Relaxed structures: Cu5Al

The amount of Zn in Cu5Al was varied, by putting it in place of one Al atom (site 1 of 2) in cells of 36 and 24 atoms. In each cell the atoms and the lattice relaxed.

Cu5Al (P3m1), relaxed in r2SCAN (VASP):
{"group": "P3m1", "cell": {"a": 2.608, "c": 24.585}, "sites": [["Al", "1a", 0, 0, 0.6673], ["Al", "1b", "1/3", "2/3", 0.4154], ["Cu", "1a", 0, 0, 0.0007], ["Cu", "1a", 0, 0, 0.1661], ["Cu", "1a", 0, 0, 0.3316], ["Cu", "1a", 0, 0, 0.4992], ["Cu", "1a", 0, 0, 0.8351], ["Cu", "1b", "1/3", "2/3", 0.0834], ["Cu", "1b", "1/3", "2/3", 0.7521], ["Cu", "1c", "2/3", "1/3", 0.2487], ["Cu", "1c", "2/3", "1/3", 0.5825], ["Cu", "1c", "2/3", "1/3", 0.9179]]}

Cu5Al (P3m1), relaxed in PBEsol (VASP):
{"group": "P3m1", "cell": {"a": 2.602, "c": 24.504}, "sites": [["Al", "1a", 0, 0, 0.6676], ["Al", "1b", "1/3", "2/3", 0.4151], ["Cu", "1a", 0, 0, 0.0007], ["Cu", "1a", 0, 0, 0.1657], ["Cu", "1a", 0, 0, 0.3308], ["Cu", "1a", 0, 0, 0.4994], ["Cu", "1a", 0, 0, 0.8356], ["Cu", "1b", "1/3", "2/3", 0.0833], ["Cu", "1b", "1/3", "2/3", 0.7528], ["Cu", "1c", "2/3", "1/3", 0.248], ["Cu", "1c", "2/3", "1/3", 0.5826], ["Cu", "1c", "2/3", "1/3", 0.9182]]}

Zn substituting for Al (site 1 of 2) in Cu5Al (P3m1), 16.7% Zn, relaxed in r2SCAN (VASP):
{"group": "P31m", "cell": {"a": 4.506, "c": 24.631}, "sites": [["Al", "2b", "1/3", "2/3", 0.5847], ["Al", "3c", 0, 0.3333, 0.3322], ["Cu", "1a", 0, 0, 0.2474], ["Cu", "1a", 0, 0, 0.917], ["Cu", "2b", "1/3", "2/3", 0.2474], ["Cu", "2b", "1/3", "2/3", 0.9169], ["Cu", "3c", 0, 0.3333, 0.1645], ["Cu", "3c", 0, 0.3334, 0.8345], ["Cu", "3c", 0, 0.3334, 0.9994], ["Cu", "3c", 0, 0.3352, 0.6693], ["Cu", "3c", 0, 0.3352, 0.5001], ["Cu", "3c", 0, 0.6668, 0.0819], ["Cu", "3c", 0, 0.6669, 0.417], ["Cu", "3c", 0, 0.667, 0.7519], ["Zn", "1a", 0, 0, 0.5848]]}

Zn substituting for Al (site 1 of 2) in Cu5Al (P3m1), 16.7% Zn, relaxed in PBEsol (VASP):
{"group": "P31m", "cell": {"a": 4.493, "c": 24.549}, "sites": [["Al", "2b", "1/3", "2/3", 0.585], ["Al", "3c", 0, 0.3333, 0.3321], ["Cu", "1a", 0, 0, 0.2469], ["Cu", "1a", 0, 0, 0.917], ["Cu", "2b", "1/3", "2/3", 0.2469], ["Cu", "2b", "1/3", "2/3", 0.9169], ["Cu", "3c", 0, 0.3333, 0.1641], ["Cu", "3c", 0, 0.3333, 0.8347], ["Cu", "3c", 0, 0.3334, 0.9993], ["Cu", "3c", 0, 0.3347, 0.6696], ["Cu", "3c", 0, 0.3348, 0.5003], ["Cu", "3c", 0, 0.6668, 0.0816], ["Cu", "3c", 0, 0.6668, 0.7523], ["Cu", "3c", 0, 0.6668, 0.4171], ["Zn", "1a", 0, 0, 0.585]]}

Zn substituting for Al (site 1 of 2) in Cu5Al (P3m1), 25% Zn, relaxed in r2SCAN (VASP):
24
Lattice="2.5964 0 0 -1.2982 2.2486 0 0 0 49.3695" pbc="T T T"
Cu 0 1.499 2.026
Cu 0 0 4.065
Cu 1.298 0.75 6.108
Cu 0 0 8.145
Zn 0 1.499 10.263
Cu 0 0 12.381
Cu 1.298 0.75 14.422
Al 0 0 16.511
Cu 0 1.499 18.599
Cu 0 0 20.639
Cu 1.298 0.75 22.675
Cu 0 0 24.714
Cu 0 1.499 26.755
Cu 0 0 28.79
Cu 1.298 0.75 30.823
Cu 0 0 32.868
Al 0 1.499 34.936
Cu 0 0 37.006
Cu 1.298 0.75 39.058
Al 0 0 41.145
Cu 0 1.499 43.236
Cu 0 0 45.281
Cu 1.298 0.75 47.319
Cu 0 0 49.355

Zn substituting for Al (site 1 of 2) in Cu5Al (P3m1), 25% Zn, relaxed in PBEsol (VASP):
24
Lattice="2.5889 0 0 -1.2944 2.242 0 0 0 49.2021" pbc="T T T"
Cu 0 0 -0.003
Cu 0 1.495 2.027
Cu 0 0 4.055
Cu 1.294 0.747 6.089
Cu 0 0 8.118
Zn 0 1.495 10.22
Cu 0 0 12.325
Cu 1.294 0.747 14.357
Al 0 0 16.447
Cu 0 1.495 18.537
Cu 0 0 20.569
Cu 1.294 0.747 22.597
Cu 0 0 24.625
Cu 0 1.495 26.657
Cu 0 0 28.684
Cu 1.294 0.747 30.708
Cu 0 0 32.744
Al 0 1.495 34.814
Cu 0 0 36.886
Cu 1.294 0.747 38.929
Al 0 0 41.016
Cu 0 1.495 43.107
Cu 0 0 45.143
Cu 1.294 0.747 47.172
